Relaxed structures: Cd6S5Se

Biaxial strain was applied to Cd6S5Se in the (10-10) plane. Positive strain is tensile. The atoms and the rest of the lattice relaxed, so that the only stress is the imposed one.

Cd6S5Se (P3m1), relaxed in AM05 (VASP):
{"group": "P3m1", "cell": {"a": 4.174, "c": 20.402}, "sites": [["Cd", "1a", 0, 0, 0.1631], ["Cd", "1a", 0, 0, 0.5058], ["Cd", "1a", 0, 0, 0.8344], ["Cd", "1b", "1/3", "2/3", 0.3271], ["Cd", "1b", "1/3", "2/3", 0.6701], ["Cd", "1b", "1/3", "2/3", 0.9988], ["S", "1a", 0, 0, 0.0385], ["S", "1a", 0, 0, 0.7098], ["S", "1b", "1/3", "2/3", 0.2029], ["S", "1b", "1/3", "2/3", 0.5455], ["S", "1b", "1/3", "2/3", 0.8742], ["Se", "1a", 0, 0, 0.3759]]}

Cd6S5Se (P3m1), relaxed in optB88-vdW (CP2K):
{"group": "P3m1", "cell": {"a": 4.229, "c": 20.712}, "sites": [["Cd", "1a", 0, 0, 0.1629], ["Cd", "1a", 0, 0, 0.5059], ["Cd", "1a", 0, 0, 0.8344], ["Cd", "1b", "1/3", "2/3", 0.3268], ["Cd", "1b", "1/3", "2/3", 0.6701], ["Cd", "1b", "1/3", "2/3", 0.9985], ["S", "1a", 0, 0, 0.0385], ["S", "1a", 0, 0, 0.71], ["S", "1b", "1/3", "2/3", 0.2027], ["S", "1b", "1/3", "2/3", 0.5457], ["S", "1b", "1/3", "2/3", 0.8742], ["Se", "1a", 0, 0, 0.3762]]}

Cd6S5Se (P3m1), -0.8% biaxial strain in the (10-10) plane, relaxed in PBEsol (GPAW):
{"group": "Cm", "cell": {"a": 7.247, "b": 4.113, "c": 20.11, "beta": 90.02}, "sites": [["Cd", "2a", 0, 0, 0.1633], ["Cd", "2a", 0.3334, 0, 0.6705], ["Cd", "2a", 0.3335, 0, 0.9991], ["Cd", "2a", 0.3335, 0, 0.3272], ["Cd", "2a", 0.4994, 0.5, 0.5062], ["Cd", "2a", 0.4999, 0.5, 0.8348], ["S", "2a", 0.0026, 0, 0.7096], ["S", "2a", 0.0027, 0, 0.0381], ["S", "2a", 0.3303, 0, 0.5452], ["S", "2a", 0.3308, 0, 0.8738], ["S", "2a", 0.3309, 0, 0.2024], ["Se", "2a", 0.003, 0, 0.3758]]}

Cd6S5Se (P3m1), -0.8% biaxial strain in the (10-10) plane, relaxed in optB88-vdW (CP2K):
{"group": "Cm", "cell": {"a": 7.393, "b": 4.195, "c": 20.549, "beta": 90.03}, "sites": [["Cd", "2a", 0.3334, 0, 0.6704], ["Cd", "2a", 0.3335, 0, 0.9988], ["Cd", "2a", 0.3337, 0, 0.327], ["Cd", "2a", 0.4994, 0.5, 0.5063], ["Cd", "2a", 0.4997, 0.5, 0.8348], ["Cd", "2a", 0.5, 0.5, 0.1632], ["S", "2a", 0.0026, 0, 0.7097], ["S", "2a", 0.0028, 0, 0.0381], ["S", "2a", 0.3303, 0, 0.5455], ["S", "2a", 0.3306, 0, 0.8739], ["S", "2a", 0.3308, 0, 0.2023], ["Se", "2a", 0.0032, 0, 0.3759]]}

Cd6S5Se (P3m1), +0.8% biaxial strain in the (10-10) plane, relaxed in PBEsol (GPAW):
{"group": "Cm", "cell": {"a": 7.117, "b": 4.179, "c": 20.435, "beta": 90.02}, "sites": [["Cd", "2a", 0, 0, 0.1628], ["Cd", "2a", 0.1667, 0.5, 0.6698], ["Cd", "2a", 0.1668, 0.5, 0.3267], ["Cd", "2a", 0.1668, 0.5, 0.9984], ["Cd", "2a", 0.4995, 0.5, 0.5054], ["Cd", "2a", 0.4999, 0.5, 0.8341], ["S", "2a", 0.0026, 0, 0.7102], ["S", "2a", 0.0027, 0, 0.0389], ["S", "2a", 0.1637, 0.5, 0.5458], ["S", "2a", 0.164, 0.5, 0.8745], ["S", "2a", 0.1642, 0.5, 0.2032], ["Se", "2a", 0.003, 0, 0.3763]]}

Cd6S5Se (P3m1), +0.8% biaxial strain in the (10-10) plane, relaxed in optB88-vdW (CP2K):
{"group": "Cm", "cell": {"a": 7.256, "b": 4.262, "c": 20.88, "beta": 90.03}, "sites": [["Cd", "2a", 0.1667, 0.5, 0.6697], ["Cd", "2a", 0.1668, 0.5, 0.9983], ["Cd", "2a", 0.167, 0.5, 0.3266], ["Cd", "2a", 0.4994, 0.5, 0.5054], ["Cd", "2a", 0.4997, 0.5, 0.834], ["Cd", "2a", 0.5, 0.5, 0.1626], ["S", "2a", 0.0027, 0, 0.7103], ["S", "2a", 0.0028, 0, 0.0389], ["S", "2a", 0.1636, 0.5, 0.546], ["S", "2a", 0.1639, 0.5, 0.8746], ["S", "2a", 0.1641, 0.5, 0.2032], ["Se", "2a", 0.0032, 0, 0.3764]]}

Cd6S5Se (P3m1), +1.6% biaxial strain in the (10-10) plane, relaxed in PBEsol (GPAW):
{"group": "Cm", "cell": {"a": 7.053, "b": 4.213, "c": 20.597, "beta": 90.04}, "sites": [["Cd", "2a", 0.0002, 0, 0.1662], ["Cd", "2a", 0.0009, 0, 0.4949], ["Cd", "2a", 0.3331, 0, 0.0019], ["Cd", "2a", 0.3332, 0, 0.6736], ["Cd", "2a", 0.3333, 0, 0.3306], ["Cd", "2a", 0.4999, 0.5, 0.8375], ["S", "2a", 0.3382, 0, 0.7964], ["S", "2a", 0.3385, 0, 0.1252], ["S", "2a", 0.3392, 0, 0.4539], ["S", "2a", 0.4946, 0.5, 0.9608], ["S", "2a", 0.4948, 0.5, 0.2895], ["Se", "2a", 0.4941, 0.5, 0.6235]]}

Cd6S5Se (P3m1), +1.6% biaxial strain in the (10-10) plane, relaxed in AM05 (VASP):
{"group": "Cm", "cell": {"a": 7.11, "b": 4.241, "c": 20.728, "beta": 90.03}, "sites": [["Cd", "2a", 0.0003, 0, 0.1626], ["Cd", "2a", 0.1665, 0.5, 0.6694], ["Cd", "2a", 0.1668, 0.5, 0.3267], ["Cd", "2a", 0.1669, 0.5, 0.9982], ["Cd", "2a", 0.4993, 0.5, 0.505], ["Cd", "2a", 0.4998, 0.5, 0.8339], ["S", "2a", 0.0046, 0, 0.7104], ["S", "2a", 0.005, 0, 0.0392], ["S", "2a", 0.1614, 0.5, 0.546], ["S", "2a", 0.1618, 0.5, 0.8748], ["S", "2a", 0.1623, 0.5, 0.2036], ["Se", "2a", 0.0054, 0, 0.3763]]}

Cd6S5Se (P3m1), +1.6% biaxial strain in the (10-10) plane, relaxed in optB88-vdW (CP2K):
{"group": "Cm", "cell": {"a": 7.189, "b": 4.296, "c": 21.046, "beta": 90.05}, "sites": [["Cd", "2a", 0.1668, 0.5, 0.6694], ["Cd", "2a", 0.167, 0.5, 0.998], ["Cd", "2a", 0.1671, 0.5, 0.3264], ["Cd", "2a", 0.499, 0.5, 0.5051], ["Cd", "2a", 0.4996, 0.5, 0.8337], ["Cd", "2a", 0.5, 0.5, 0.1623], ["S", "2a", 0.0053, 0, 0.7106], ["S", "2a", 0.0056, 0, 0.0392], ["S", "2a", 0.1606, 0.5, 0.5463], ["S", "2a", 0.1612, 0.5, 0.8749], ["S", "2a", 0.1616, 0.5, 0.2035], ["Se", "2a", 0.0063, 0, 0.3767]]}

Cd6S5Se (P3m1), +1.6% biaxial strain in the (10-10) plane, other dimensions held, relaxed in PBEsol (GPAW):
{"group": "Cm", "cell": {"a": 7.182, "b": 4.213, "c": 20.597, "beta": 90.0}, "sites": [["Cd", "2a", 0, 0, 0.1659], ["Cd", "2a", 0.0003, 0, 0.4946], ["Cd", "2a", 0.3332, 0, 0.0015], ["Cd", "2a", 0.3333, 0, 0.6732], ["Cd", "2a", 0.3333, 0, 0.3302], ["Cd", "2a", 0.4999, 0.5, 0.8372], ["S", "2a", 0.3355, 0, 0.7968], ["S", "2a", 0.3356, 0, 0.1255], ["S", "2a", 0.3359, 0, 0.4542], ["S", "2a", 0.4976, 0.5, 0.9611], ["S", "2a", 0.4978, 0.5, 0.2899], ["Se", "2a", 0.4975, 0.5, 0.624]]}

Cd6S5Se (P3m1), +1.6% biaxial strain in the (10-10) plane, other dimensions held, relaxed in optB88-vdW (CP2K):
{"group": "Cm", "cell": {"a": 7.324, "b": 4.296, "c": 21.046, "beta": 90.0}, "sites": [["Cd", "2a", 0, 0, 0.1626], ["Cd", "2a", 0.1667, 0.5, 0.6697], ["Cd", "2a", 0.1668, 0.5, 0.9983], ["Cd", "2a", 0.167, 0.5, 0.3267], ["Cd", "2a", 0.4996, 0.5, 0.5054], ["Cd", "2a", 0.4998, 0.5, 0.834], ["S", "2a", 0.0022, 0, 0.7103], ["S", "2a", 0.0024, 0, 0.0389], ["S", "2a", 0.1641, 0.5, 0.546], ["S", "2a", 0.1642, 0.5, 0.8746], ["S", "2a", 0.1645, 0.5, 0.2032], ["Se", "2a", 0.0028, 0, 0.3762]]}
